Relaxed structures: GaSb

The crystal structure of GaSb was changed from zinc blende to wurtzite, R-3m or rocksalt. The composition was held, and the atoms and the lattice relaxed within each structure's symmetry.

GaSb (R-3m), relaxed in r2SCAN (our DFT code):
{"group": "R-3m", "cell": {"a": 4.344, "c": 21.348}, "sites": [["Ga", "6c", 0, 0, 0.0577], ["Sb", "6c", 0, 0, 0.4336]]}

GaSb (R-3m), relaxed in LDA (GPAW):
{"group": "R-3m", "cell": {"a": 4.281, "c": 21.085}, "sites": [["Ga", "6c", 0, 0, 0.0578], ["Sb", "6c", 0, 0, 0.4336]]}

GaSb (Fm-3m), unstable to distortion according to a learned potential, relaxed in LDA (GPAW):
{"group": "Fm-3m", "cell": {"a": 5.643}, "sites": [["Ga", "4a", 0, 0, 0], ["Sb", "4b", 0, 0, 0.5]]}
